Monoclinic PdHCl6 from first principles

PdHCl6 was derived from PdHF6 (C2/m) by replacing F by Cl.

Structure relaxed by r2SCAN+D3(BJ) in the program VASP.

Computing times, on virtual CPUs of a shared Intel Xeon server
Method | k-points | One run
r2SCAN+D3(BJ) (VASP) | 7×7×6 | 4 min on 6 CPUs
rMS-RPBEl (VASP) | 7×7×6 | 6.6 min on 4 CPUs
One run is the wall time to compute the 8-atom cell from scratch, at fixed geometry with those k-points, plus any analysis of its bands, orbitals and charges, which differs between methods.

A machine-learned potential finds that this structure, once disturbed, distorts and gains at least 21 meV per atom. The density of states is a broadened average over interpolated bands, and can be 20% or more from the value at the Fermi level itself.

The crystal is monoclinic (C2/m). Its primitive cell in extended XYZ format, in Å:
8
Lattice="5.9595 -0.0183 0.2448 -2.82 5.2501 0.2448 -1.4097 -2.3491 5.2417" pbc="T T T"
H -0.705 -1.175 2.621
Cl -0.381 -0.635 4.039
Cl 2.111 3.517 1.692
Cl 2.682 1.312 4.339
Cl -0.952 1.571 1.392
Cl 1.834 -0.101 1.392
Cl -0.104 2.984 4.339
Pd 0 0 0

Formation energy (eV/atom): r2SCAN+D3(BJ) gives −0.372
Volume per atom (Å³): r2SCAN+D3(BJ) gives 21.32
Density of states at E_F (states/eV per atom): r2SCAN+D3(BJ) gives 1.27

It has no band gap in r2SCAN+D3(BJ), and the states at the Fermi level are mainly Cl p. Local-orbital vdW-DF in the program SIESTA disagrees on the volume per atom, giving 24.24 Å³. The hybrid HSE06+D3(BJ) in the program VASP has no result, as it failed a test of convergence.